Relaxed structures: Si3C

In Si3C, one C atom in 9 was replaced by B, N or P. All runs used one cell of 36 atoms, in which the atoms and the lattice relaxed.

Si3C (P3m1), relaxed in PBEsol (VASP):
{"group": "P3m1", "cell": {"a": 3.368, "c": 5.903}, "sites": [["C", "1a", 0, 0, 0.5636], ["Si", "1a", 0, 0, 0.8875], ["Si", "1b", "1/3", "2/3", 0.0755], ["Si", "1b", "1/3", "2/3", 0.4734]]}

B substituting for C in Si3C (P3m1), 1 in 9, relaxed in PBEsol (VASP):
{"group": "R3m", "cell": {"a": 10.14, "c": 17.752}, "sites": [["B", "3a", 0, 0, 0.1855], ["C", "3a", 0, 0, 0.5214], ["C", "3a", 0, 0, 0.8559], ["C", "18c", 0.0012, 0.3368, 0.1877], ["Si", "3a", 0, 0, 0.2976], ["Si", "3a", 0, 0, 0.6296], ["Si", "3a", 0, 0, 0.9646], ["Si", "9b", 0.1055, 0.5527, 0.8237], ["Si", "9b", 0.1074, 0.5537, 0.6909], ["Si", "9b", 0.1096, 0.5548, 0.1582], ["Si", "9b", 0.1106, 0.5553, 0.3585], ["Si", "9b", 0.111, 0.5555, 0.0262], ["Si", "9b", 0.1111, 0.5555, 0.4916], ["Si", "18c", 0.0001, 0.3347, 0.962]]}

N substituting for C in Si3C (P3m1), 1 in 9, relaxed in PBEsol (VASP):
{"group": "R3m", "cell": {"a": 10.13, "c": 17.639}, "sites": [["C", "3a", 0, 0, 0.5218], ["C", "3a", 0, 0, 0.8556], ["C", "18c", 0.0003, 0.3324, 0.5215], ["N", "3a", 0, 0, 0.185], ["Si", "3a", 0, 0, 0.2893], ["Si", "3a", 0, 0, 0.63], ["Si", "3a", 0, 0, 0.9642], ["Si", "9b", 0.1038, 0.5519, 0.8242], ["Si", "9b", 0.1079, 0.2158, 0.3572], ["Si", "9b", 0.1091, 0.5546, 0.6919], ["Si", "9b", 0.1108, 0.2217, 0.4907], ["Si", "9b", 0.1111, 0.2222, 0.8255], ["Si", "9b", 0.1111, 0.2222, 0.6926], ["Si", "18c", 0.0019, 0.3339, 0.2965]]}

P substituting for C in Si3C (P3m1), 1 in 9, relaxed in PBEsol (VASP):
{"group": "R3m", "cell": {"a": 10.302, "c": 17.683}, "sites": [["C", "3a", 0, 0, 0.1872], ["C", "3a", 0, 0, 0.5237], ["C", "18c", 0.003, 0.3402, 0.8543], ["P", "3a", 0, 0, 0.8534], ["Si", "3a", 0, 0, 0.2963], ["Si", "3a", 0, 0, 0.6332], ["Si", "3a", 0, 0, 0.9801], ["Si", "9b", 0.0771, 0.5386, 0.4862], ["Si", "9b", 0.1015, 0.5508, 0.6929], ["Si", "9b", 0.1056, 0.5528, 0.3545], ["Si", "9b", 0.1102, 0.2203, 0.492], ["Si", "9b", 0.1106, 0.2212, 0.3582], ["Si", "9b", 0.1111, 0.2222, 0.1582], ["Si", "18c", 0.0001, 0.3308, 0.2957]]}
